Relaxed structures: TaRuRhCo

In TaRuRhCo at 7.5 GPa, every Ru atom was replaced by Cu or Mo. Each began in the structure of TaRuRhCo, and the atoms and the lattice relaxed at 7.5 GPa within its symmetry.

TaCuRhCo (Pmmm), at 7.5 GPa, relaxed in PBE (VASP):
{"group": "Pmmm", "cell": {"a": 3.479, "b": 3.809, "c": 3.93}, "sites": [["Co", "1f", 0.5, 0.5, 0], ["Cu", "1g", 0, 0.5, 0.5], ["Rh", "1d", 0.5, 0, 0.5], ["Ta", "1a", 0, 0, 0]]}

TaCuRhCo (Pmmm), at 7.5 GPa, relaxed in r2SCAN+rVV10 (VASP):
{"group": "Pmmm", "cell": {"a": 3.441, "b": 3.773, "c": 3.897}, "sites": [["Co", "1f", 0.5, 0.5, 0], ["Cu", "1g", 0, 0.5, 0.5], ["Rh", "1d", 0.5, 0, 0.5], ["Ta", "1a", 0, 0, 0]]}

TaMoRhCo (Pmmm), at 7.5 GPa, relaxed in PBE (VASP):
{"group": "Pmmm", "cell": {"a": 3.788, "b": 3.832, "c": 3.876}, "sites": [["Co", "1d", 0.5, 0, 0.5], ["Mo", "1g", 0, 0.5, 0.5], ["Rh", "1f", 0.5, 0.5, 0], ["Ta", "1a", 0, 0, 0]]}

TaMoRhCo (Pmmm), at 7.5 GPa, relaxed in r2SCAN+rVV10 (VASP):
{"group": "Pmmm", "cell": {"a": 3.762, "b": 3.797, "c": 3.854}, "sites": [["Co", "1d", 0.5, 0, 0.5], ["Mo", "1g", 0, 0.5, 0.5], ["Rh", "1f", 0.5, 0.5, 0], ["Ta", "1a", 0, 0, 0]]}
